Relaxed structures: Ca2IrB

In Ca2IrB, one B atom in 13 was replaced by C, Al or Ga. All runs used one cell of 52 atoms, in which the atoms and the lattice relaxed.

Ca2IrB (R3m), relaxed in PBEsol:
{"group": "R3m", "cell": {"a": 3.647, "c": 23.002}, "sites": [["B", "3a", 0, 0, 0.2426], ["Ca", "3a", 0, 0, 0.0003], ["Ca", "3a", 0, 0, 0.8184], ["Ir", "3a", 0, 0, 0.5761]]}

Ca2IrB (R3m), relaxed in HSE06:
{"group": "R3m", "cell": {"a": 3.648, "c": 23.473}, "sites": [["B", "3a", 0, 0, 0.2426], ["Ca", "3a", 0, 0, 0.001], ["Ca", "3a", 0, 0, 0.8176], ["Ir", "3a", 0, 0, 0.5761]]}

C substituting for B in Ca2IrB (R3m), 1 in 13, relaxed in r2SCAN:
{"group": "R3", "cell": {"a": 13.137, "c": 23.398}, "sites": [["B", "9b", 0.0356, 0.4387, 0.907], ["B", "9b", 0.0393, 0.8624, 0.5756], ["B", "9b", 0.1119, 0.7506, 0.9068], ["B", "9b", 0.1844, 0.0439, 0.9076], ["C", "3a", 0, 0, 0.2791], ["Ca", "3a", 0, 0, 0.8151], ["Ca", "3a", 0, 0, 0.999], ["Ca", "9b", 0.0201, 0.4346, 0.6586], ["Ca", "9b", 0.0234, 0.4348, 0.4876], ["Ca", "9b", 0.0509, 0.8723, 0.3394], ["Ca", "9b", 0.0523, 0.8726, 0.1459], ["Ca", "9b", 0.1009, 0.7426, 0.485], ["Ca", "9b", 0.1029, 0.7438, 0.6651], ["Ca", "9b", 0.1806, 0.0526, 0.4856], ["Ca", "9b", 0.1811, 0.0521, 0.666], ["Ir", "3a", 0, 0, 0.5763], ["Ir", "9b", 0.0317, 0.4418, 0.2416], ["Ir", "9b", 0.0439, 0.8706, 0.9074], ["Ir", "9b", 0.099, 0.7497, 0.2422], ["Ir", "9b", 0.1592, 0.0465, 0.2415]]}

C substituting for B in Ca2IrB (R3m), 1 in 13, relaxed in PBEsol:
{"group": "R3", "cell": {"a": 13.035, "c": 23.178}, "sites": [["B", "9b", 0.0372, 0.8608, 0.5762], ["B", "9b", 0.0374, 0.4387, 0.907], ["B", "9b", 0.1131, 0.7519, 0.9068], ["B", "9b", 0.1854, 0.0428, 0.9078], ["C", "3a", 0, 0, 0.2832], ["Ca", "3a", 0, 0, 0.8153], ["Ca", "3a", 0, 0, 0.9992], ["Ca", "9b", 0.0195, 0.4344, 0.6584], ["Ca", "9b", 0.0231, 0.4347, 0.4882], ["Ca", "9b", 0.051, 0.8726, 0.3408], ["Ca", "9b", 0.0524, 0.873, 0.1457], ["Ca", "9b", 0.1006, 0.7427, 0.4857], ["Ca", "9b", 0.1027, 0.7437, 0.6652], ["Ca", "9b", 0.1809, 0.0531, 0.4861], ["Ca", "9b", 0.1815, 0.0525, 0.6665], ["Ir", "3a", 0, 0, 0.5769], ["Ir", "9b", 0.0333, 0.4427, 0.2419], ["Ir", "9b", 0.0426, 0.8702, 0.9077], ["Ir", "9b", 0.0984, 0.7512, 0.2427], ["Ir", "9b", 0.1565, 0.0464, 0.2416]]}

C substituting for B in Ca2IrB (R3m), 1 in 13, relaxed in HSE06:
{"group": "R3", "cell": {"a": 13.063, "c": 23.577}, "sites": [["B", "9b", 0.0328, 0.8576, 0.5758], ["B", "9b", 0.0367, 0.4376, 0.9068], ["B", "9b", 0.1131, 0.7532, 0.9063], ["B", "9b", 0.1853, 0.0376, 0.9074], ["C", "3a", 0, 0, 0.2821], ["Ca", "3a", 0, 0, 0.8137], ["Ca", "3a", 0, 0, 0.9998], ["Ca", "9b", 0.0195, 0.4351, 0.657], ["Ca", "9b", 0.0232, 0.4351, 0.4888], ["Ca", "9b", 0.0512, 0.8734, 0.3404], ["Ca", "9b", 0.0527, 0.8741, 0.1452], ["Ca", "9b", 0.0999, 0.7422, 0.4843], ["Ca", "9b", 0.1021, 0.7437, 0.666], ["Ca", "9b", 0.1814, 0.0529, 0.4854], ["Ca", "9b", 0.1819, 0.0521, 0.6665], ["Ir", "3a", 0, 0, 0.5765], ["Ir", "9b", 0.0333, 0.4452, 0.2415], ["Ir", "9b", 0.038, 0.8686, 0.9074], ["Ir", "9b", 0.0978, 0.7521, 0.2422], ["Ir", "9b", 0.156, 0.0468, 0.2412]]}

Al substituting for B in Ca2IrB (R3m), 1 in 13, relaxed in r2SCAN:
{"group": "R3", "cell": {"a": 13.371, "c": 23.265}, "sites": [["Al", "3a", 0, 0, 0.757], ["B", "9b", 0.0237, 0.6011, 0.4241], ["B", "9b", 0.0457, 0.1736, 0.0902], ["B", "9b", 0.1039, 0.3511, 0.4241], ["B", "9b", 0.18, 0.1164, 0.4245], ["Ca", "3a", 0, 0, 0.0014], ["Ca", "3a", 0, 0, 0.1781], ["Ca", "9b", 0.0247, 0.5858, "2/3"], ["Ca", "9b", 0.0252, 0.5856, 0.8484], ["Ca", "9b", 0.0494, 0.1777, 0.3334], ["Ca", "9b", 0.0497, 0.1787, 0.5155], ["Ca", "9b", 0.1065, 0.362, 0.6637], ["Ca", "9b", 0.107, 0.3627, 0.8505], ["Ca", "9b", 0.1874, 0.1333, 0.8429], ["Ca", "9b", 0.1884, 0.1335, 0.6718], ["Ir", "3a", 0, 0, 0.4249], ["Ir", "9b", 0.0425, 0.601, 0.0908], ["Ir", "9b", 0.0611, 0.2086, 0.7572], ["Ir", "9b", 0.0965, 0.355, 0.0906], ["Ir", "9b", 0.1806, 0.1335, 0.0901]]}

Al substituting for B in Ca2IrB (R3m), 1 in 13, relaxed in PBEsol:
{"group": "R3", "cell": {"a": 13.282, "c": 23.011}, "sites": [["Al", "3a", 0, 0, 0.7569], ["B", "9b", 0.0241, 0.6024, 0.4241], ["B", "9b", 0.0455, 0.173, 0.0901], ["B", "9b", 0.1049, 0.3512, 0.4241], ["B", "9b", 0.1803, 0.1146, 0.4246], ["Ca", "3a", 0, 0, 0.0013], ["Ca", "3a", 0, 0, 0.1781], ["Ca", "9b", 0.0246, 0.5853, 0.6665], ["Ca", "9b", 0.0252, 0.5851, 0.8486], ["Ca", "9b", 0.0493, 0.1777, 0.3332], ["Ca", "9b", 0.0496, 0.1788, 0.5159], ["Ca", "9b", 0.107, 0.3622, 0.6631], ["Ca", "9b", 0.1075, 0.3628, 0.851], ["Ca", "9b", 0.1877, 0.1335, 0.8427], ["Ca", "9b", 0.1888, 0.1338, 0.672], ["Ir", "3a", 0, 0, 0.425], ["Ir", "9b", 0.0441, 0.6019, 0.0909], ["Ir", "9b", 0.0616, 0.2098, 0.7572], ["Ir", "9b", 0.0949, 0.3539, 0.0906], ["Ir", "9b", 0.1812, 0.134, 0.0901]]}

Al substituting for B in Ca2IrB (R3m), 1 in 13, relaxed in HSE06:
{"group": "R3", "cell": {"a": 13.325, "c": 23.389}, "sites": [["Al", "3a", 0, 0, 0.2431], ["B", "9b", 0.015, 0.4364, 0.9093], ["B", "9b", 0.0678, 0.887, 0.5754], ["B", "9b", 0.0882, 0.7274, 0.9094], ["B", "9b", 0.1688, 0.0419, 0.9101], ["Ca", "3a", 0, 0, 0.8235], ["Ca", "3a", 0, 0, 0.9969], ["Ca", "9b", 0.0284, 0.4409, 0.6708], ["Ca", "9b", 0.0295, 0.4414, 0.4818], ["Ca", "9b", 0.055, 0.8673, 0.1584], ["Ca", "9b", 0.056, 0.8672, 0.327], ["Ca", "9b", 0.1056, 0.7479, 0.6678], ["Ca", "9b", 0.1062, 0.7482, 0.4836], ["Ca", "9b", 0.1775, 0.0484, 0.667], ["Ca", "9b", 0.1789, 0.0488, 0.4839], ["Ir", "3a", 0, 0, 0.5749], ["Ir", "9b", 0.0182, 0.4276, 0.2427], ["Ir", "9b", 0.046, 0.8622, 0.9099], ["Ir", "9b", 0.1096, 0.73, 0.2425], ["Ir", "9b", 0.1836, 0.4549, 0.9094]]}

Ga substituting for B in Ca2IrB (R3m), 1 in 13, relaxed in r2SCAN:
{"group": "R3", "cell": {"a": 13.369, "c": 23.257}, "sites": [["B", "9b", 0.0172, 0.4368, 0.9093], ["B", "9b", 0.0643, 0.8843, 0.5754], ["B", "9b", 0.0884, 0.7313, 0.9092], ["B", "9b", 0.1733, 0.0462, 0.9099], ["Ca", "3a", 0, 0, 0.8222], ["Ca", "3a", 0, 0, 0.9985], ["Ca", "9b", 0.0293, 0.4401, 0.6702], ["Ca", "9b", 0.0298, 0.4405, 0.4824], ["Ca", "9b", 0.0537, 0.8682, 0.1582], ["Ca", "9b", 0.0547, 0.868, 0.3271], ["Ca", "9b", 0.1051, 0.7473, 0.6667], ["Ca", "9b", 0.1059, 0.7476, 0.4848], ["Ca", "9b", 0.1778, 0.0495, 0.6667], ["Ca", "9b", 0.1788, 0.0497, 0.4842], ["Ga", "3a", 0, 0, 0.243], ["Ir", "3a", 0, 0, 0.575], ["Ir", "9b", 0.0214, 0.4294, 0.2427], ["Ir", "9b", 0.0477, 0.8663, 0.9099], ["Ir", "9b", 0.1088, 0.7323, 0.2424], ["Ir", "9b", 0.1842, 0.4554, 0.9096]]}

Ga substituting for B in Ca2IrB (R3m), 1 in 13, relaxed in PBEsol:
{"group": "R3", "cell": {"a": 13.278, "c": 23.003}, "sites": [["B", "9b", 0.0175, 0.438, 0.9092], ["B", "9b", 0.0664, 0.886, 0.5753], ["B", "9b", 0.0876, 0.7302, 0.9092], ["B", "9b", 0.1728, 0.0461, 0.9099], ["Ca", "3a", 0, 0, 0.8222], ["Ca", "3a", 0, 0, 0.9985], ["Ca", "9b", 0.0295, 0.4407, 0.6707], ["Ca", "9b", 0.0298, 0.441, 0.482], ["Ca", "9b", 0.0538, 0.868, 0.1583], ["Ca", "9b", 0.0548, 0.8678, 0.327], ["Ca", "9b", 0.1056, 0.7478, 0.6668], ["Ca", "9b", 0.1064, 0.7482, 0.4847], ["Ca", "9b", 0.1779, 0.0495, 0.6669], ["Ca", "9b", 0.1789, 0.0497, 0.4839], ["Ga", "3a", 0, 0, 0.243], ["Ir", "3a", 0, 0, 0.575], ["Ir", "9b", 0.0202, 0.4278, 0.2427], ["Ir", "9b", 0.0479, 0.866, 0.9099], ["Ir", "9b", 0.1095, 0.7315, 0.2424], ["Ir", "9b", 0.1838, 0.4544, 0.9096]]}

Ga substituting for B in Ca2IrB (R3m), 1 in 13, relaxed in HSE06:
{"group": "R3", "cell": {"a": 13.324, "c": 23.393}, "sites": [["B", "9b", 0.0147, 0.4362, 0.9092], ["B", "9b", 0.0685, 0.8877, 0.5753], ["B", "9b", 0.0868, 0.7268, 0.9094], ["B", "9b", 0.1688, 0.0423, 0.9102], ["Ca", "3a", 0, 0, 0.8236], ["Ca", "3a", 0, 0, 0.997], ["Ca", "9b", 0.0291, 0.4413, 0.6712], ["Ca", "9b", 0.0299, 0.4416, 0.4815], ["Ca", "9b", 0.0548, 0.8685, 0.1594], ["Ca", "9b", 0.0559, 0.8685, 0.3259], ["Ca", "9b", 0.1053, 0.7478, 0.6678], ["Ca", "9b", 0.106, 0.7482, 0.4836], ["Ca", "9b", 0.1777, 0.0485, 0.6671], ["Ca", "9b", 0.179, 0.0488, 0.4837], ["Ga", "3a", 0, 0, 0.2431], ["Ir", "3a", 0, 0, 0.5748], ["Ir", "9b", 0.018, 0.4271, 0.2427], ["Ir", "9b", 0.0463, 0.8622, 0.9099], ["Ir", "9b", 0.1102, 0.7298, 0.2424], ["Ir", "9b", 0.1821, 0.4518, 0.9095]]}
